Relaxed structures: VMoN

Films of VMoN with (100) faces were cut to different thicknesses. Each has the bulk's composition, and bare surfaces. Indices refer to the conventional cell of the ordered crystal (P4/nmm). The in-plane lattice was held at the bulk's, and all atoms relaxed.

VMoN (P4/nmm), relaxed in r2SCAN (VASP):
{"group": "P4/nmm", "origin": 2, "cell": {"a": 2.904, "c": 7.867}, "sites": [["Mo", "2c", 0.25, 0.25, 0.3846], ["N", "2c", 0.25, 0.25, 0.1223], ["V", "2c", 0.25, 0.25, 0.8536]]}

VMoN (P4/nmm), relaxed in PBEsol (Quantum ESPRESSO):
{"group": "P4/nmm", "origin": 2, "cell": {"a": 2.879, "c": 7.826}, "sites": [["Mo", "2c", 0.25, 0.25, 0.3839], ["N", "2c", 0.25, 0.25, 0.1235], ["V", "2c", 0.25, 0.25, 0.8599]]}

The (100) surface of VMoN (P4/nmm), 4.3 Å film, relaxed in r2SCAN (VASP):
9
Lattice="2.9041 0 0 0 7.8675 0 0 0 15.8822" pbc="T T F"
N 0 0.976 6.524
Mo 0 2.966 6.674
V 0 6.981 6.653
V 1.452 0.939 7.941
Mo 1.452 4.75 7.941
N 1.452 6.824 7.941
Mo 0 2.966 9.208
V 0 6.981 9.229
N 0 0.976 9.358

The (100) surface of VMoN (P4/nmm), 4.3 Å film, relaxed in PBEsol (Quantum ESPRESSO):
9
Lattice="2.8785 0 0 0 7.8276 0 0 0 15.8822" pbc="T T F"
N 0 0.977 6.525
Mo 0 2.938 6.682
V 0 6.942 6.66
V 1.439 0.923 7.941
Mo 1.439 4.752 7.941
N 1.439 6.796 7.941
Mo 0 2.938 9.2
V 0 6.942 9.222
N 0 0.977 9.357

The (100) surface of VMoN (P4/nmm), 5.8 Å film, relaxed in r2SCAN (VASP):
12
Lattice="2.9041 0 0 0 7.8675 0 0 0 17.3233" pbc="T T F"
N 0 1.081 6.54
V 0 7.105 6.642
Mo 0 3.063 6.655
Mo 1.452 4.823 7.894
N 1.452 6.914 7.86
V 1.452 1.104 7.999
V 0 6.763 9.324
Mo 0 3.044 9.429
N 0 0.953 9.463
V 1.452 0.763 10.682
Mo 1.452 4.805 10.668
N 1.452 6.786 10.783

The (100) surface of VMoN (P4/nmm), 5.8 Å film, relaxed in PBEsol (Quantum ESPRESSO):
12
Lattice="2.8785 0 0 0 7.8276 0 0 0 17.3233" pbc="T T F"
N 0 1.075 6.555
Mo 0 3.032 6.672
V 0 7.056 6.651
Mo 1.439 4.805 7.925
N 1.439 6.857 7.86
V 1.439 1.047 8.011
V 0 6.781 9.313
Mo 0 3.023 9.398
N 0 0.971 9.463
V 1.439 0.772 10.672
Mo 1.439 4.796 10.651
N 1.439 6.752 10.768

The (100) surface of VMoN (P4/nmm), 7.2 Å film, spin-polarized, relaxed in r2SCAN (VASP) (doubtful):
15
Lattice="2.9041 0 0 0 7.8675 0 0 0 18.7645" pbc="T T F"
N 0 1.045 6.503
Mo 0 3 6.534
V 0 7.045 6.633
Mo 1.452 4.717 7.854
N 1.452 6.836 7.915
V 1.452 1.077 7.978
N 0 0.902 9.382
Mo 0 3.013 9.382
V 0 6.606 9.382
V 1.452 1.077 10.786
N 1.452 6.836 10.849
Mo 1.452 4.717 10.91
V 0 7.045 12.132
Mo 0 3 12.23
N 0 1.045 12.261

The (100) surface of VMoN (P4/nmm), 7.2 Å film, spin-polarized, relaxed in PBEsol (Quantum ESPRESSO):
15
Lattice="2.8785 0 0 0 7.8276 0 0 0 18.7645" pbc="T T F"
N 0 1.027 6.522
Mo 0 2.97 6.58
V 0 7.01 6.674
Mo 1.439 4.734 7.894
N 1.439 6.802 7.926
V 1.439 1.012 7.989
N 0 0.922 9.382
Mo 0 2.988 9.382
V 0 6.649 9.382
V 1.439 1.012 10.776
N 1.439 6.802 10.839
Mo 1.439 4.734 10.871
V 0 7.01 12.091
N 0 1.027 12.242
Mo 0 2.97 12.185
